Sr3SeTe2 (Immm)

This crystal was derived from Pb3SeTe2 (Immm) by replacing Pb by Sr.

Structure relaxed by r2SCAN in our DFT code. Also run on that structure: the hybrid HSE06 (our DFT code). Relaxed separately: PBEsol (our DFT code).

Computing times, on virtual CPUs of a shared AMD EPYC server
Method | k-points | One run
r2SCAN (our DFT code) | 6×6×6 | 46 s on 1 CPU
r2SCAN (VASP) | 6×6×6 | not given
PBEsol (our DFT code) | 6×6×6 | 31 s on 1 CPU
TPSS (VASP) | 6×6×6 | not given
rMGGAC (VASP) | 6×6×6 | not given
HSE06 (our DFT code) | 4×4×4 | 44 s on 2 CPUs
DD-PBE0 (VASP) | 4×4×4 | not given
One run is the wall time to compute the 6-atom cell from scratch, at fixed geometry with those k-points, plus any analysis of its bands, orbitals and charges, which differs between methods. One run of DD-PBE0 (VASP) leaves out the run for its permittivity.

Spin-orbit coupling is left out of the properties listed below, though the crystal holds Te. For the thermal conductivity, force constants were fitted to randomly displaced supercells, with k-meshes of their own, for the phonons' Boltzmann equation with three-phonon, four-phonon and isotope scattering. The crystal is perfect, ordered and at its 0 K volume, and conduction and scattering by electrons are left out. With PBEsol, half of about 90 measured crystals came within a fifth and nine in ten within a factor of 1.7, not counting the softest and most anharmonic, for which no value is given. A random alloy can conduct several times less than an ordered one, and tens of times less if its masses differ widely.

Property | Method and value
Band gap (eV) | r2SCAN gives 2.20, HSE06 gives 2.54, PBEsol gives 1.59
Formation energy (eV/atom) | r2SCAN gives −2.137, PBEsol gives −1.838
Volume per atom (Å³) | r2SCAN gives 35.40, PBEsol gives 33.92
Mean lattice thermal conductivity at 300 K (W/(m K)) | PBEsol gives 5.38
Mean static permittivity | PBEsol gives 12.1
Bulk modulus (GPa) | PBEsol gives 38

In r2SCAN the gap is indirect; the valence edge is mainly Te p; the conduction edge is mainly Sr d.

At 0 K, PBEsol finds no imaginary vibration at the zone centre.

The crystal is orthorhombic, Immm (No. 71), with a = 4.627 Å, b = 6.584 Å, c = 13.943 Å. Its sites are Se 2d (0, 1/2, 0); Te 4j (1/2, 0, 0.1689); Sr 2a (0, 0, 0), 4i (0, 0, 0.3438). Sr has 2 Se at 3.18 to 3.29 and 4 Te at 3.30 to 3.36 Å.